Crystal record: Mn4Ru4Rh4Si3Ge (P-43m)

This crystal was built from MnRuRhGe (F-43m) by replacing 75% of the Ge by Si in an ordered pattern.

Method
The geometry is from PBEsol (Quantum ESPRESSO, 45 Ry cutoff) under symmetry constraints. Single-point runs followed with r2SCAN (VASP). Values from the machine-learned potential PET-OMat-S follow a separate relaxation.

Computing times, on virtual CPUs of a shared Intel Xeon server
Method | k-points | One run
PBEsol (Quantum ESPRESSO) | 5×5×5 | 4.3 min on 8 CPUs
r2SCAN (VASP) | 5×5×5 | not given
PET-OMat-S | n/a | under 1 s on 1 CPU
PBEsol+DMFT (w2dynamics) | 6×6×6 | not given
One run is the wall time to compute the 16-atom cell from scratch, at fixed geometry with those k-points, plus any analysis of its bands, orbitals and charges, which differs between methods. DMFT's k-points and times are for primitive cells, which can have fewer atoms, and one run covers its bands and all the iterations of its loop.

The formation energy's elemental references include antiferromagnetic fcc Mn. The density of states is a broadened average over interpolated bands, and can be 20% or more from the value at the Fermi level itself. The spins were started parallel, and another order may lie lower.

Structure
The crystal is cubic (P-43m). Its primitive cell in extended XYZ format, in Å:
16
Lattice="-4.1709 4.1709 0 4.1709 4.1709 0 0 0 -5.8985" pbc="T T T"
Mn 0 0 0
Mn 2.085 2.085 -2.949
Mn -2.085 2.085 -2.949
Mn 0 4.171 0
Si 0 4.171 -2.949
Si -2.085 2.085 0
Si 2.085 2.085 0
Ge 0 0 -2.949
Ru 0 2.11 -1.457
Ru 2.061 4.171 -4.441
Ru -2.061 4.171 -4.441
Ru 0 6.232 -1.457
Rh 0 6.237 -4.437
Rh -2.066 4.171 -1.461
Rh 2.066 4.171 -1.461
Rh 0 2.104 -4.437

Stability
At 0 K, PET-OMat-S finds no imaginary vibration at the zone centre.

Properties
Formation energy (eV/atom): PBEsol gives −0.472, PET-OMat-S gives −0.471
Spin moment per atom (μB): PBEsol gives 1.00, r2SCAN gives 1.02
Volume per atom (Å³): PBEsol gives 12.83, PET-OMat-S gives 13.31
Bulk modulus (GPa): PET-OMat-S gives 214
Density of states within 0.4 eV of E_F (states/eV per atom): PBEsol gives 0.52, r2SCAN gives 0.45

It has no band gap in PBEsol, and the states at the Fermi level are mainly Ru d, Mn d and Rh d. Dynamical mean-field theory (PBEsol+DMFT in w2dynamics; U = 6 eV and J = 0.76 eV on Mn d; U = 4.5 eV and J = 0.67 eV on Rh d; U = 4.7 eV and J = 0.62 eV on Ru d) describes the paramagnet at 600 K. Such results depend on U and J. The paramagnet is a bad metal, in which d electrons of Mn scatter too strongly to form quasiparticles, so it has no mass enhancement. It has unscreened d moments of up to 3.7 μB.